Relaxed structures: Zr2S2SeTe

Biaxial strain was applied to Zr2S2SeTe in the (0001) plane. Positive strain is tensile. Indices refer to the conventional cell of the ordered crystal (P3m1). The atoms and the rest of the lattice relaxed, so that the only stress is the imposed one.

Zr2S2SeTe (P3m1), relaxed in r2SCAN+D3(BJ) (our DFT code):
{"group": "P3m1", "cell": {"a": 3.764, "c": 12.392}, "sites": [["S", "1a", 0, 0, 0.8926], ["S", "1c", "2/3", "1/3", 0.1187], ["Se", "1a", 0, 0, 0.3608], ["Te", "1c", "2/3", "1/3", 0.6381], ["Zr", "1b", "1/3", "2/3", 0.0058], ["Zr", "1b", "1/3", "2/3", 0.484]]}

Zr2S2SeTe (P3m1), relaxed in rVV10 (our DFT code):
{"group": "P3m1", "cell": {"a": 3.786, "c": 12.427}, "sites": [["S", "1a", 0, 0, 0.8909], ["S", "1c", "2/3", "1/3", 0.1206], ["Se", "1a", 0, 0, 0.3576], ["Te", "1c", "2/3", "1/3", 0.6414], ["Zr", "1b", "1/3", "2/3", 0.006], ["Zr", "1b", "1/3", "2/3", 0.4834]]}

Zr2S2SeTe (P3m1), relaxed in LDA (VASP):
{"group": "P3m1", "cell": {"a": 3.666, "c": 12.026}, "sites": [["S", "1a", 0, 0, 0.8863], ["S", "1c", "2/3", "1/3", 0.124], ["Se", "1a", 0, 0, 0.3548], ["Te", "1c", "2/3", "1/3", 0.6455], ["Zr", "1b", "1/3", "2/3", 0.0054], ["Zr", "1b", "1/3", "2/3", 0.484]]}

Zr2S2SeTe (P3m1), relaxed in HSE06+D3(BJ) (our DFT code):
{"group": "P3m1", "cell": {"a": 3.702, "c": 11.916}, "sites": [["S", "1a", 0, 0, 0.8865], ["S", "1c", "2/3", "1/3", 0.1232], ["Se", "1a", 0, 0, 0.3556], ["Te", "1c", "2/3", "1/3", 0.6446], ["Zr", "1b", "1/3", "2/3", 0.0052], ["Zr", "1b", "1/3", "2/3", 0.4849]]}

Zr2S2SeTe (P3m1), +0.5% biaxial strain in the (0001) plane, relaxed in r2SCAN+D3(BJ) (our DFT code):
{"group": "P3m1", "cell": {"a": 3.783, "c": 12.357}, "sites": [["S", "1a", 0, 0, 0.893], ["S", "1c", "2/3", "1/3", 0.1182], ["Se", "1a", 0, 0, 0.3612], ["Te", "1c", "2/3", "1/3", 0.6378], ["Zr", "1b", "1/3", "2/3", 0.0058], ["Zr", "1b", "1/3", "2/3", 0.484]]}

Zr2S2SeTe (P3m1), +0.5% biaxial strain in the (0001) plane, relaxed in rVV10 (our DFT code):
{"group": "P3m1", "cell": {"a": 3.805, "c": 12.39}, "sites": [["S", "1a", 0, 0, 0.8913], ["S", "1c", "2/3", "1/3", 0.1202], ["Se", "1a", 0, 0, 0.3581], ["Te", "1c", "2/3", "1/3", 0.6411], ["Zr", "1b", "1/3", "2/3", 0.006], ["Zr", "1b", "1/3", "2/3", 0.4834]]}

Zr2S2SeTe (P3m1), +0.5% biaxial strain in the (0001) plane, relaxed in LDA (VASP):
{"group": "P3m1", "cell": {"a": 3.684, "c": 12.008}, "sites": [["S", "1a", 0, 0, 0.8868], ["S", "1c", "2/3", "1/3", 0.1234], ["Se", "1a", 0, 0, 0.3553], ["Te", "1c", "2/3", "1/3", 0.6451], ["Zr", "1b", "1/3", "2/3", 0.0054], ["Zr", "1b", "1/3", "2/3", 0.484]]}

Zr2S2SeTe (P3m1), +0.5% biaxial strain in the (0001) plane, relaxed in HSE06+D3(BJ) (our DFT code):
{"group": "P3m1", "cell": {"a": 3.721, "c": 11.888}, "sites": [["S", "1a", 0, 0, 0.8869], ["S", "1c", "2/3", "1/3", 0.1226], ["Se", "1a", 0, 0, 0.3561], ["Te", "1c", "2/3", "1/3", 0.6443], ["Zr", "1b", "1/3", "2/3", 0.0051], ["Zr", "1b", "1/3", "2/3", 0.4849]]}

Zr2S2SeTe (P3m1), +1% biaxial strain in the (0001) plane, relaxed in r2SCAN+D3(BJ) (our DFT code):
{"group": "P3m1", "cell": {"a": 3.802, "c": 12.326}, "sites": [["S", "1a", 0, 0, 0.8935], ["S", "1c", "2/3", "1/3", 0.1177], ["Se", "1a", 0, 0, 0.3617], ["Te", "1c", "2/3", "1/3", 0.6375], ["Zr", "1b", "1/3", "2/3", 0.0057], ["Zr", "1b", "1/3", "2/3", 0.484]]}

Zr2S2SeTe (P3m1), +1% biaxial strain in the (0001) plane, relaxed in rVV10 (our DFT code):
{"group": "P3m1", "cell": {"a": 3.823, "c": 12.35}, "sites": [["S", "1a", 0, 0, 0.8917], ["S", "1c", "2/3", "1/3", 0.1197], ["Se", "1a", 0, 0, 0.3585], ["Te", "1c", "2/3", "1/3", 0.6407], ["Zr", "1b", "1/3", "2/3", 0.0059], ["Zr", "1b", "1/3", "2/3", 0.4834]]}

Zr2S2SeTe (P3m1), +1% biaxial strain in the (0001) plane, relaxed in LDA (VASP):
{"group": "P3m1", "cell": {"a": 3.702, "c": 11.986}, "sites": [["S", "1a", 0, 0, 0.8874], ["S", "1c", "2/3", "1/3", 0.1228], ["Se", "1a", 0, 0, 0.3557], ["Te", "1c", "2/3", "1/3", 0.6448], ["Zr", "1b", "1/3", "2/3", 0.0054], ["Zr", "1b", "1/3", "2/3", 0.4839]]}

Zr2S2SeTe (P3m1), +1% biaxial strain in the (0001) plane, relaxed in HSE06+D3(BJ) (our DFT code):
{"group": "P3m1", "cell": {"a": 3.739, "c": 11.862}, "sites": [["S", "1a", 0, 0, 0.8874], ["S", "1c", "2/3", "1/3", 0.1221], ["Se", "1a", 0, 0, 0.3565], ["Te", "1c", "2/3", "1/3", 0.6441], ["Zr", "1b", "1/3", "2/3", 0.0051], ["Zr", "1b", "1/3", "2/3", 0.4849]]}

Zr2S2SeTe (P3m1), +1.5% biaxial strain in the (0001) plane, relaxed in r2SCAN+D3(BJ) (our DFT code):
{"group": "P3m1", "cell": {"a": 3.821, "c": 12.295}, "sites": [["S", "1a", 0, 0, 0.8939], ["S", "1c", "2/3", "1/3", 0.1172], ["Se", "1a", 0, 0, 0.3621], ["Te", "1c", "2/3", "1/3", 0.6372], ["Zr", "1b", "1/3", "2/3", 0.0057], ["Zr", "1b", "1/3", "2/3", 0.4839]]}

Zr2S2SeTe (P3m1), +1.5% biaxial strain in the (0001) plane, relaxed in rVV10 (our DFT code):
{"group": "P3m1", "cell": {"a": 3.842, "c": 12.311}, "sites": [["S", "1a", 0, 0, 0.892], ["S", "1c", "2/3", "1/3", 0.1192], ["Se", "1a", 0, 0, 0.359], ["Te", "1c", "2/3", "1/3", 0.6404], ["Zr", "1b", "1/3", "2/3", 0.0059], ["Zr", "1b", "1/3", "2/3", 0.4835]]}

Zr2S2SeTe (P3m1), +1.5% biaxial strain in the (0001) plane, relaxed in LDA (VASP):
{"group": "P3m1", "cell": {"a": 3.721, "c": 11.96}, "sites": [["S", "1a", 0, 0, 0.8878], ["S", "1c", "2/3", "1/3", 0.1222], ["Se", "1a", 0, 0, 0.3562], ["Te", "1c", "2/3", "1/3", 0.6445], ["Zr", "1b", "1/3", "2/3", 0.0054], ["Zr", "1b", "1/3", "2/3", 0.4839]]}

Zr2S2SeTe (P3m1), +1.5% biaxial strain in the (0001) plane, relaxed in HSE06+D3(BJ) (our DFT code):
{"group": "P3m1", "cell": {"a": 3.758, "c": 11.835}, "sites": [["S", "1a", 0, 0, 0.8879], ["S", "1c", "2/3", "1/3", 0.1216], ["Se", "1a", 0, 0, 0.3569], ["Te", "1c", "2/3", "1/3", 0.6438], ["Zr", "1b", "1/3", "2/3", 0.0051], ["Zr", "1b", "1/3", "2/3", 0.4848]]}

Zr2S2SeTe (P3m1), +1.5% biaxial strain in the (0001) plane, other dimensions held, relaxed in r2SCAN+D3(BJ) (our DFT code):
{"group": "P3m1", "cell": {"a": 3.821, "c": 12.389}, "sites": [["S", "1a", 0, 0, 0.8947], ["S", "1c", "2/3", "1/3", 0.1165], ["Se", "1a", 0, 0, 0.3629], ["Te", "1c", "2/3", "1/3", 0.6363], ["Zr", "1b", "1/3", "2/3", 0.0057], ["Zr", "1b", "1/3", "2/3", 0.4839]]}

Zr2S2SeTe (P3m1), +1.5% biaxial strain in the (0001) plane, other dimensions held, relaxed in rVV10 (our DFT code):
{"group": "P3m1", "cell": {"a": 3.842, "c": 12.428}, "sites": [["S", "1a", 0, 0, 0.893], ["S", "1c", "2/3", "1/3", 0.1185], ["Se", "1a", 0, 0, 0.36], ["Te", "1c", "2/3", "1/3", 0.6392], ["Zr", "1b", "1/3", "2/3", 0.0059], ["Zr", "1b", "1/3", "2/3", 0.4834]]}

Zr2S2SeTe (P3m1), +1.5% biaxial strain in the (0001) plane, other dimensions held, relaxed in LDA (VASP):
{"group": "P3m1", "cell": {"a": 3.721, "c": 12.032}, "sites": [["S", "1a", 0, 0, 0.8885], ["S", "1c", "2/3", "1/3", 0.1217], ["Se", "1a", 0, 0, 0.3569], ["Te", "1c", "2/3", "1/3", 0.6437], ["Zr", "1b", "1/3", "2/3", 0.0054], ["Zr", "1b", "1/3", "2/3", 0.4839]]}

Zr2S2SeTe (P3m1), +1.5% biaxial strain in the (0001) plane, other dimensions held, relaxed in HSE06+D3(BJ) (our DFT code):
{"group": "P3m1", "cell": {"a": 3.758, "c": 11.917}, "sites": [["S", "1a", 0, 0, 0.8885], ["S", "1c", "2/3", "1/3", 0.1209], ["Se", "1a", 0, 0, 0.3576], ["Te", "1c", "2/3", "1/3", 0.643], ["Zr", "1b", "1/3", "2/3", 0.005], ["Zr", "1b", "1/3", "2/3", 0.4849]]}
